Crystal record: Cr3NiAl4 (P4/mmm)

This crystal was modelled from Mn3FeAl4 (P4/mmm) by replacing Mn by Cr, then replacing Fe by Ni.

r2SCAN: meta-GGA DFT (VASP), gave the structure
PBEsol: plane-wave DFT (VASP), relaxed for itself
PET-OMat-S: machine-learned potential, relaxed for itself
WC: all-electron DFT with the Wu-Cohen GGA (FLEUR), at the r2SCAN geometry

Computing times, on virtual CPUs of a shared Intel Xeon server
Method | k-points | One run
r2SCAN (VASP) | 13×13×3 | not given
PBEsol (VASP) | 13×13×3 | not given
WC (FLEUR) | 13×13×3 | 6.8 min on 4 CPUs
PET-OMat-S | n/a | under 1 s on 1 CPU
PBEsol+DMFT (w2dynamics) | 14×14×4 | not given
One run is the wall time to compute the 8-atom cell from scratch, at fixed geometry with those k-points, plus any analysis of its bands, orbitals and charges, which differs between methods. DMFT's k-points and times are for primitive cells, which can have fewer atoms, and one run covers its bands and all the iterations of its loop.

r2SCAN tends to overstate a metal's moments. Optical values are for the mean permittivity over polarisations, from direct transitions, broadened by 0.1 eV or more, and lack excitons, local fields and phonons. They have a k-mesh of their own (20×20×4), which can leave them a few per cent off. Free electrons have Gaussian fillings of 0.2 eV here, and an assumed damping of 0.1 eV. In tests on known metals, the reflectance of orange or red light was typically 5 points off, but up to 30 in coloured ones such as copper and gold. In tests on known crystals, the index and extinction at 193 nm were typically 0.1 off, and at times 0.6. The spins were started parallel, and another order may lie lower.

data_Cr3NiAl4
_symmetry_space_group_name_H-M 'P4/mmm'
_symmetry_Int_Tables_number 123
_cell_length_a 2.993
_cell_length_b 2.993
_cell_length_c 11.913
_cell_angle_alpha 90
_cell_angle_beta 90
_cell_angle_gamma 90
loop_
_atom_site_label
_atom_site_fract_x
_atom_site_fract_y
_atom_site_fract_z
Al1 0.5 0.5 0.1302
Al2 0.5 0.5 0.3848
Cr1 0 0 0
Cr2 0 0 0.2574
Ni1 0 0 0.5

Formation energy (eV/atom): r2SCAN gives −0.255, PBEsol gives −0.131, PET-OMat-S gives −0.169
Spin moment per atom (μB): r2SCAN gives 1.04, PBEsol gives 0.94, WC gives 0.95
Volume per atom (Å³): r2SCAN gives 13.34, PBEsol gives 13.04, PET-OMat-S gives 13.40
Reflectance at 589 nm (%): r2SCAN gives 48.4, PBEsol gives 51.5
Refractive index at 589 nm: r2SCAN gives 3.15, PBEsol gives 2.98
Extinction coefficient at 193 nm: r2SCAN gives 2.19, PBEsol gives 2.45

It has no band gap in r2SCAN, and the states at the Fermi level are mainly Cr d. Dynamical mean-field theory (PBEsol+DMFT in w2dynamics; U = 4.5 eV and J = 0.7 eV on Cr d; U = 8.5 eV and J = 0.93 eV on Ni d) describes the paramagnet at 600 K. Such results depend on U and J. The paramagnet is a bad metal, in which d electrons of Cr scatter too strongly to form quasiparticles, so it has no mass enhancement. It has unscreened d moments of up to 2.9 μB.

At 0 K, PET-OMat-S finds no imaginary vibration in a supercell of 32 atoms.